Relaxed structures: Ag4Cu

Films of Ag4Cu with (110) faces were cut to different thicknesses. Each has the bulk's composition, and bare surfaces. Indices refer to the conventional cell of the ordered crystal (Pmmm). On the cubic axes of the simpler crystal in which Cu and Ag aren't told apart, (110) is of the type {111}. The in-plane lattice was held at the bulk's, and all atoms relaxed.

Ag4Cu (Pmmm), relaxed in r2SCAN:
{"group": "Pmmm", "cell": {"a": 2.835, "b": 3.91, "c": 14.597}, "sites": [["Ag", "1a", 0, 0, 0], ["Ag", "1h", 0.5, 0.5, 0.5], ["Ag", "2q", 0, 0, 0.2105], ["Ag", "2t", 0.5, 0.5, 0.1049], ["Ag", "2t", 0.5, 0.5, 0.3132], ["Cu", "2q", 0, 0, 0.4089]]}

Ag4Cu (Pmmm), relaxed in PBEsol:
{"group": "Pmmm", "cell": {"a": 2.81, "b": 3.873, "c": 14.395}, "sites": [["Ag", "1a", 0, 0, 0], ["Ag", "1h", 0.5, 0.5, 0.5], ["Ag", "2q", 0, 0, 0.2095], ["Ag", "2t", 0.5, 0.5, 0.1046], ["Ag", "2t", 0.5, 0.5, 0.3122], ["Cu", "2q", 0, 0, 0.4079]]}

The (110) surface of Ag4Cu (Pmmm), 4.5 Å film, relaxed in r2SCAN:
20
Lattice="14.5918 0 0 0 4.8314 0 0 0 15.2742" pbc="T T F"
Ag 7.296 0.714 6.413
Ag 0 3.186 6.44
Ag 3.055 3.18 6.429
Ag 11.537 3.18 6.429
Ag 1.522 0.772 6.452
Ag 4.519 0.758 6.455
Ag 10.072 0.758 6.455
Ag 13.07 0.772 6.452
Cu 5.975 3.128 6.672
Cu 8.617 3.128 6.672
Cu 5.975 1.537 8.602
Cu 8.617 1.537 8.602
Ag 0 1.479 8.834
Ag 3.055 1.486 8.845
Ag 11.537 1.486 8.845
Ag 1.522 3.893 8.823
Ag 4.519 3.907 8.819
Ag 10.072 3.907 8.819
Ag 13.07 3.893 8.823
Ag 7.296 3.951 8.861

The (110) surface of Ag4Cu (Pmmm), 4.5 Å film, relaxed in PBEsol:
20
Lattice="14.3949 0 0 0 4.7847 0 0 0 15.2742" pbc="T T F"
Ag 7.197 0.715 6.434
Ag 3.003 3.146 6.446
Ag 11.392 3.146 6.446
Ag 4.447 0.748 6.465
Ag 9.948 0.748 6.465
Ag 1.496 0.761 6.467
Ag 12.899 0.761 6.467
Ag 0 3.152 6.454
Cu 5.873 3.104 6.667
Cu 8.522 3.104 6.667
Cu 5.873 1.517 8.607
Cu 8.522 1.517 8.607
Ag 0 1.468 8.821
Ag 3.003 1.475 8.829
Ag 11.392 1.475 8.829
Ag 1.496 3.859 8.807
Ag 4.447 3.872 8.809
Ag 7.197 3.905 8.84
Ag 9.948 3.872 8.809
Ag 12.899 3.859 8.807

The (110) surface of Ag4Cu (Pmmm), 6.8 Å film, relaxed in r2SCAN:
30
Lattice="14.5918 0 0 0 4.8314 0 0 0 17.5484" pbc="T T F"
Ag 1.507 0.78 6.438
Ag 13.084 0.78 6.438
Ag 0 3.198 6.435
Ag 3.042 3.19 6.438
Ag 11.55 3.19 6.438
Ag 4.525 0.77 6.504
Ag 10.067 0.77 6.504
Ag 7.296 0.744 6.55
Cu 5.942 3.083 6.696
Cu 8.65 3.083 6.696
Ag 0 1.5 8.774
Ag 3.007 1.5 8.774
Cu 5.924 1.5 8.774
Cu 8.668 1.5 8.774
Ag 11.584 1.5 8.774
Ag 1.505 3.915 8.774
Ag 4.501 3.915 8.774
Ag 7.296 3.915 8.774
Ag 10.091 3.915 8.774
Ag 13.086 3.915 8.774
Cu 5.942 4.747 10.853
Cu 8.65 4.747 10.853
Ag 4.525 2.23 11.045
Ag 10.067 2.23 11.045
Ag 7.296 2.255 10.998
Ag 1.507 2.22 11.11
Ag 13.084 2.22 11.11
Ag 0 4.633 11.113
Ag 3.042 4.64 11.11
Ag 11.55 4.64 11.11

The (110) surface of Ag4Cu (Pmmm), 6.8 Å film, relaxed in PBEsol:
30
Lattice="14.3949 0 0 0 4.7847 0 0 0 17.5484" pbc="T T F"
Ag 1.484 0.767 6.461
Ag 4.452 0.759 6.523
Ag 9.943 0.759 6.523
Ag 12.911 0.767 6.461
Ag 0 3.161 6.463
Ag 2.99 3.155 6.464
Ag 11.405 3.155 6.464
Ag 7.197 0.743 6.571
Cu 5.849 3.068 6.7
Cu 8.546 3.068 6.7
Ag 0 1.485 8.774
Ag 2.96 1.485 8.774
Cu 5.833 1.485 8.774
Cu 8.562 1.485 8.774
Ag 11.435 1.485 8.774
Ag 1.482 3.878 8.774
Ag 4.43 3.878 8.774
Ag 7.197 3.878 8.774
Ag 9.965 3.878 8.774
Ag 12.912 3.878 8.774
Cu 5.849 4.688 10.849
Cu 8.546 4.688 10.849
Ag 4.452 2.212 11.025
Ag 7.197 2.228 10.977
Ag 9.943 2.212 11.025
Ag 1.484 2.204 11.087
Ag 12.911 2.204 11.087
Ag 0 4.594 11.085
Ag 2.99 4.601 11.084
Ag 11.405 4.601 11.084

The (110) surface of Ag4Cu (Pmmm), 9.1 Å film, relaxed in r2SCAN:
40
Lattice="14.5918 0 0 0 4.8314 0 0 0 19.8226" pbc="T T F"
Ag 1.518 0.777 6.395
Ag 13.074 0.777 6.395
Ag 0 3.194 6.389
Ag 3.058 3.19 6.413
Ag 11.534 3.19 6.413
Ag 4.535 0.765 6.487
Ag 10.057 0.765 6.487
Ag 7.296 0.715 6.565
Cu 5.975 3.066 6.742
Cu 8.617 3.066 6.742
Ag 0 1.499 8.747
Ag 1.502 3.914 8.736
Ag 13.09 3.914 8.736
Ag 3.003 1.504 8.754
Cu 5.907 1.482 8.791
Cu 8.685 1.482 8.791
Ag 11.589 1.504 8.754
Ag 4.515 3.923 8.79
Ag 10.077 3.923 8.79
Ag 7.296 3.962 8.865
Ag 4.515 2.241 11.033
Ag 7.296 2.203 10.957
Ag 10.077 2.241 11.033
Cu 5.907 4.683 11.032
Cu 8.685 4.683 11.032
Ag 1.502 2.251 11.087
Ag 13.09 2.251 11.087
Ag 0 4.666 11.075
Ag 3.003 4.661 11.068
Ag 11.589 4.661 11.068
Cu 5.975 3.099 13.081
Cu 8.617 3.099 13.081
Ag 4.535 0.569 13.336
Ag 7.296 0.618 13.258
Ag 10.057 0.569 13.336
Ag 1.518 0.556 13.428
Ag 13.074 0.556 13.428
Ag 0 2.971 13.434
Ag 3.058 2.975 13.41
Ag 11.534 2.975 13.41

The (110) surface of Ag4Cu (Pmmm), 9.1 Å film, relaxed in PBEsol:
40
Lattice="14.3949 0 0 0 4.7847 0 0 0 19.8226" pbc="T T F"
Ag 1.493 0.765 6.433
Ag 12.902 0.765 6.433
Ag 0 3.158 6.433
Ag 4.463 0.754 6.517
Ag 9.932 0.754 6.517
Ag 3.007 3.155 6.452
Ag 11.388 3.155 6.452
Ag 7.197 0.72 6.595
Cu 5.877 3.055 6.752
Cu 8.518 3.055 6.752
Ag 1.48 3.879 8.749
Ag 12.915 3.879 8.749
Ag 0 1.486 8.758
Ag 2.956 1.491 8.763
Cu 5.819 1.476 8.795
Cu 8.576 1.476 8.795
Ag 11.439 1.491 8.763
Ag 4.444 3.889 8.801
Ag 9.951 3.889 8.801
Ag 7.197 3.923 8.869
Ag 4.444 2.216 11.022
Ag 7.197 2.182 10.953
Ag 9.951 2.216 11.022
Cu 5.819 4.63 11.027
Cu 8.576 4.63 11.027
Ag 1.48 2.227 11.073
Ag 12.915 2.227 11.073
Ag 0 4.619 11.065
Ag 2.956 4.614 11.06
Ag 11.439 4.614 11.06
Cu 5.877 3.05 13.07
Cu 8.518 3.05 13.07
Ag 7.197 0.601 13.228
Ag 4.463 0.567 13.305
Ag 9.932 0.567 13.305
Ag 1.493 0.555 13.39
Ag 12.902 0.555 13.39
Ag 0 2.947 13.39
Ag 3.007 2.951 13.371
Ag 11.388 2.951 13.371
